Relaxed structures: CdSn4Te5

Films of CdSn4Te5 were cut with (001), (100) or (110) faces. Each has the bulk's composition, and bare surfaces. Indices refer to the conventional cell of the ordered crystal (I4/mmm). On the cubic axes of the simpler crystal in which Cd and Sn aren't told apart, (001) is of the type {100}, (100) is of the type {110} and (110) is of the type {100}. The in-plane lattice was held at the bulk's, and all atoms relaxed.

The (001) surface of CdSn4Te5 (I4/mmm), 15.5 Å film, relaxed in r2SCAN:
10
Lattice="4.473 0 0 0 4.473 0 0 0 25.3921" pbc="T T F"
Te 0 0 6.414
Sn 2.236 2.236 6.562
Sn 0 0 9.484
Te 2.236 2.236 9.548
Te 0 0 12.696
Cd 2.236 2.236 12.696
Te 2.236 2.236 15.844
Sn 0 0 15.908
Sn 2.236 2.236 18.83
Te 0 0 18.978

The (001) surface of CdSn4Te5 (I4/mmm), 15.5 Å film, relaxed in PBEsol:
10
Lattice="4.4118 0 0 0 4.4118 0 0 0 25.3921" pbc="T T F"
Te 0 0 6.469
Sn 2.206 2.206 6.64
Sn 0 0 9.536
Te 2.206 2.206 9.606
Te 0 0 12.696
Cd 2.206 2.206 12.696
Te 2.206 2.206 15.786
Sn 0 0 15.856
Sn 2.206 2.206 18.752
Te 0 0 18.923

The (100) surface of CdSn4Te5 (I4/mmm), 8.8 Å film, relaxed in r2SCAN:
40
Lattice="4.473 0 0 0 31.4425 0 0 0 19.6183" pbc="T T F"
Te 2.236 0 5.592
Sn 2.236 3.082 5.96
Sn 2.236 28.36 5.96
Te 2.236 6.47 6.227
Te 2.236 24.973 6.227
Sn 2.236 9.473 6.665
Sn 2.236 21.969 6.665
Te 2.236 13.099 6.938
Te 2.236 18.343 6.938
Cd 0 0 7.436
Te 0 3.071 7.909
Te 0 28.372 7.909
Cd 2.236 15.721 7.954
Sn 0 6.272 8.187
Sn 0 25.171 8.187
Te 0 9.458 8.612
Te 0 21.984 8.612
Sn 0 12.735 8.899
Sn 0 18.708 8.899
Te 2.236 0 9.781
Te 0 15.721 9.837
Sn 2.236 2.987 10.72
Sn 2.236 28.456 10.72
Te 2.236 6.263 11.007
Te 2.236 25.179 11.007
Sn 2.236 9.449 11.431
Sn 2.236 21.993 11.431
Cd 0 0 11.664
Te 2.236 12.65 11.71
Te 2.236 18.792 11.71
Cd 2.236 15.721 12.183
Te 0 2.622 12.681
Te 0 28.821 12.681
Sn 0 6.248 12.954
Sn 0 25.194 12.954
Te 0 9.251 13.391
Te 0 22.191 13.391
Sn 0 12.639 13.658
Sn 0 18.803 13.658
Te 0 15.721 14.026

The (100) surface of CdSn4Te5 (I4/mmm), 8.8 Å film, relaxed in PBEsol:
40
Lattice="4.4118 0 0 0 31.0364 0 0 0 19.6183" pbc="T T F"
Te 2.206 0 5.668
Sn 2.206 3.086 6.122
Sn 2.206 27.95 6.122
Te 2.206 6.401 6.242
Te 2.206 24.636 6.242
Sn 2.206 9.399 6.836
Sn 2.206 21.638 6.836
Te 2.206 12.897 6.964
Te 2.206 18.139 6.964
Cd 0 0 7.486
Cd 2.206 15.518 7.973
Te 0 3.049 8.087
Te 0 27.988 8.087
Sn 0 6.21 8.216
Sn 0 24.827 8.216
Te 0 9.346 8.798
Te 0 21.69 8.798
Sn 0 12.562 8.948
Sn 0 18.475 8.948
Te 2.206 0 9.76
Te 0 15.518 9.859
Sn 2.206 2.956 10.671
Sn 2.206 28.08 10.671
Te 2.206 6.172 10.82
Te 2.206 24.864 10.82
Sn 2.206 9.308 11.402
Sn 2.206 21.728 11.402
Te 2.206 12.469 11.532
Te 2.206 18.567 11.532
Cd 0 0 11.646
Cd 2.206 15.518 12.133
Te 0 2.621 12.654
Te 0 28.415 12.654
Sn 0 6.12 12.782
Sn 0 24.917 12.782
Te 0 9.118 13.377
Te 0 21.919 13.377
Sn 0 12.432 13.497
Sn 0 18.604 13.497
Te 0 15.518 13.951

The (110) surface of CdSn4Te5 (I4/mmm), 9.4 Å film, relaxed in r2SCAN:
30
Lattice="6.3257 0 0 -3.1629 15.7213 0 0 0 19.2398" pbc="T T F"
Te 3.163 2.96 6.454
Te 0 6.293 6.499
Te 3.163 9.428 6.499
Te 0 12.761 6.454
Sn 0 3.074 6.591
Sn 3.163 6.353 6.593
Sn 0 9.369 6.593
Sn 3.163 12.647 6.591
Te 0 0 6.693
Cd 3.163 0 6.713
Cd 0 0 9.62
Te 3.163 0 9.62
Te 0 3.146 9.62
Sn 3.163 3.052 9.62
Sn 0 6.268 9.62
Te 3.163 6.254 9.62
Te 0 9.467 9.62
Sn 3.163 9.453 9.62
Te 3.163 12.575 9.62
Sn 0 12.67 9.62
Te 0 0 12.547
Cd 3.163 0 12.526
Sn 0 3.074 12.649
Sn 3.163 6.353 12.647
Sn 0 9.369 12.647
Sn 3.163 12.647 12.649
Te 0 6.293 12.741
Te 3.163 9.428 12.741
Te 3.163 2.96 12.786
Te 0 12.761 12.786

The (110) surface of CdSn4Te5 (I4/mmm), 9.4 Å film, relaxed in PBEsol:
30
Lattice="6.2392 0 0 -3.1196 15.5182 0 0 0 19.2398" pbc="T T F"
Te 3.12 2.974 6.495
Te 0 6.203 6.532
Te 3.12 9.315 6.532
Te 0 12.544 6.495
Sn 0 3.078 6.62
Sn 3.12 6.199 6.613
Sn 0 9.32 6.613
Sn 3.12 12.44 6.62
Te 0 0 6.712
Cd 3.12 0 6.739
Cd 0 0 9.62
Te 3.12 0 9.62
Sn 3.12 3.035 9.62
Te 0 3.082 9.62
Sn 0 6.189 9.62
Te 3.12 6.174 9.62
Te 0 9.345 9.62
Sn 3.12 9.329 9.62
Te 3.12 12.436 9.62
Sn 0 12.483 9.62
Te 0 0 12.528
Cd 3.12 0 12.501
Sn 0 3.078 12.62
Sn 3.12 6.199 12.627
Sn 0 9.32 12.627
Sn 3.12 12.44 12.62
Te 3.12 2.974 12.744
Te 0 6.203 12.707
Te 3.12 9.315 12.707
Te 0 12.544 12.744
